Relaxed structures: NbTi2SiC4

In NbTi2SiC4, every Ti atom was replaced by Zr or Hf. Each began in the structure of NbTi2SiC4, and the atoms and the lattice relaxed within its symmetry.

NbTi2SiC4 (P3m1), relaxed in PBEsol (VASP):
{"group": "P3m1", "cell": {"a": 3.253, "c": 10.856}, "sites": [["C", "1a", 0, 0, 0.5149], ["C", "1a", 0, 0, 0.9953], ["C", "1b", "1/3", "2/3", 0.2517], ["C", "1c", "2/3", "1/3", 0.7406], ["Nb", "1b", "1/3", "2/3", 0.4359], ["Si", "1a", 0, 0, 0.6959], ["Ti", "1a", 0, 0, 0.1823], ["Ti", "1c", "2/3", "1/3", 0.9355]]}

NbTi2SiC4 (P3m1), relaxed in N12 (VASP):
{"group": "P3m1", "cell": {"a": 3.226, "c": 10.805}, "sites": [["C", "1a", 0, 0, 0.5172], ["C", "1a", 0, 0, 0.9946], ["C", "1b", "1/3", "2/3", 0.2518], ["C", "1c", "2/3", "1/3", 0.7401], ["Nb", "1b", "1/3", "2/3", 0.4359], ["Si", "1a", 0, 0, 0.6968], ["Ti", "1a", 0, 0, 0.1815], ["Ti", "1c", "2/3", "1/3", 0.9342]]}

NbZr2SiC4 (P3m1), relaxed in PBEsol (VASP):
{"group": "P3m1", "cell": {"a": 3.383, "c": 11.345}, "sites": [["C", "1a", 0, 0, 0.5105], ["C", "1a", 0, 0, 0.9989], ["C", "1b", "1/3", "2/3", 0.2694], ["C", "1c", "2/3", "1/3", 0.7273], ["Nb", "1b", "1/3", "2/3", 0.4433], ["Si", "1a", 0, 0, 0.6833], ["Zr", "1a", 0, 0, 0.1908], ["Zr", "1c", "2/3", "1/3", 0.9285]]}

NbZr2SiC4 (P3m1), relaxed in N12 (VASP):
{"group": "P3m1", "cell": {"a": 3.356, "c": 11.289}, "sites": [["C", "1a", 0, 0, 0.5126], ["C", "1a", 0, 0, 0.9982], ["C", "1b", "1/3", "2/3", 0.2698], ["C", "1c", "2/3", "1/3", 0.7265], ["Nb", "1b", "1/3", "2/3", 0.4436], ["Si", "1a", 0, 0, 0.684], ["Zr", "1a", 0, 0, 0.19], ["Zr", "1c", "2/3", "1/3", 0.9272]]}

NbHf2SiC4 (P3m1), relaxed in PBEsol (VASP):
{"group": "P3m1", "cell": {"a": 3.371, "c": 11.235}, "sites": [["C", "1a", 0, 0, 0.5106], ["C", "1a", 0, 0, 0.9984], ["C", "1b", "1/3", "2/3", 0.2662], ["C", "1c", "2/3", "1/3", 0.7299], ["Hf", "1a", 0, 0, 0.1896], ["Hf", "1c", "2/3", "1/3", 0.9299], ["Nb", "1b", "1/3", "2/3", 0.4425], ["Si", "1a", 0, 0, 0.6849]]}

NbHf2SiC4 (P3m1), relaxed in N12 (VASP):
{"group": "P3m1", "cell": {"a": 3.34, "c": 11.171}, "sites": [["C", "1a", 0, 0, 0.5128], ["C", "1a", 0, 0, 0.9977], ["C", "1b", "1/3", "2/3", 0.2661], ["C", "1c", "2/3", "1/3", 0.7295], ["Hf", "1a", 0, 0, 0.1886], ["Hf", "1c", "2/3", "1/3", 0.9289], ["Nb", "1b", "1/3", "2/3", 0.4424], ["Si", "1a", 0, 0, 0.686]]}

NbZr2SiC4 (P3m1), held on the lattice of NbTi2SiC4, relaxed in r2SCAN (VASP):
{"group": "P3m1", "cell": {"a": 3.275, "c": 10.91}, "sites": [["C", "1a", 0, 0, 0.5143], ["C", "1a", 0, 0, 0.9972], ["C", "1b", "1/3", "2/3", 0.2696], ["C", "1c", "2/3", "1/3", 0.7248], ["Nb", "1b", "1/3", "2/3", 0.446], ["Si", "1a", 0, 0, 0.6855], ["Zr", "1a", 0, 0, 0.1895], ["Zr", "1c", "2/3", "1/3", 0.9252]]}

NbZr2SiC4 (P3m1), held on the lattice of NbTi2SiC4, relaxed in PBEsol (VASP):
{"group": "P3m1", "cell": {"a": 3.253, "c": 10.856}, "sites": [["C", "1a", 0, 0, 0.5146], ["C", "1a", 0, 0, 0.9971], ["C", "1b", "1/3", "2/3", 0.269], ["C", "1c", "2/3", "1/3", 0.725], ["Nb", "1b", "1/3", "2/3", 0.4457], ["Si", "1a", 0, 0, 0.6871], ["Zr", "1a", 0, 0, 0.1888], ["Zr", "1c", "2/3", "1/3", 0.9248]]}

NbZr2SiC4 (P3m1), held on the lattice of NbTi2SiC4, relaxed in N12 (VASP):
{"group": "P3m1", "cell": {"a": 3.226, "c": 10.805}, "sites": [["C", "1a", 0, 0, 0.5165], ["C", "1a", 0, 0, 0.9966], ["C", "1b", "1/3", "2/3", 0.2695], ["C", "1c", "2/3", "1/3", 0.7241], ["Nb", "1b", "1/3", "2/3", 0.4459], ["Si", "1a", 0, 0, 0.688], ["Zr", "1a", 0, 0, 0.1881], ["Zr", "1c", "2/3", "1/3", 0.9233]]}
